Monoclinic Li5CuCl6 from first principles

This crystal was built from Li5AgCl6 (C2/m; itself made from LiCl by substitution) by replacing Ag by Cu.

The geometry is from LDA (VASP, 520 eV cutoff) under symmetry constraints. Values from the machine-learned potential PET-MAD-S 1.6 follow a separate relaxation.

Computing times, on virtual CPUs of a shared server
Method | k-points | One run
LDA (VASP) | 8×5×8 | 5.7 min on 2 CPUs
PET-MAD-S 1.6 | n/a | under 1 s on 1 CPU
One run is the wall time to compute the 12-atom cell from scratch, at fixed geometry with those k-points, plus any analysis of its bands, orbitals and charges, which differs between methods.

A machine-learned potential finds that this structure, once disturbed, distorts and gains at least 9 meV per atom.

Property | LDA | PET-MAD-S 1.6
Band gap (eV) | 2.88 | n/a
Formation energy (eV/atom) | −1.752 | −1.805
Volume per atom (Å³) | 15.29 | 16.81
Harmonic-mean electron mass (m_e) | 0.509 | n/a

In LDA the gap is nearly direct; the valence edge is mainly Cu d; the conduction edge is mainly Cu s and Cl s.

At 0 K, PET-MAD-S 1.6 finds it unstable, with imaginary vibration at the zone centre (down to 52i cm⁻¹).

The crystal is monoclinic (C2/m). Its primitive cell in extended XYZ format, in Å:
12
Lattice="0 0 3.5162 0.0116 6.0816 0 -8.5867 -3.0782 -1.7581" pbc="T T T"
Li -2.842 5.046 0
Li -5.733 -2.043 1.758
Li -2.866 2.009 1.758
Li -5.709 0.995 0
Li 0.006 3.041 0
Cl -4.291 3.02 0
Cl -7.173 2.021 1.758
Cl -1.428 4.03 1.758
Cl -4.284 -0.016 1.758
Cl -7.147 -1.026 0
Cl -1.402 0.982 0
Cu 0 0 1.758

Li has 6 Cl at 2.47 to 2.51 Å; Cu has 6 Cl at 2.45 to 2.51 Å.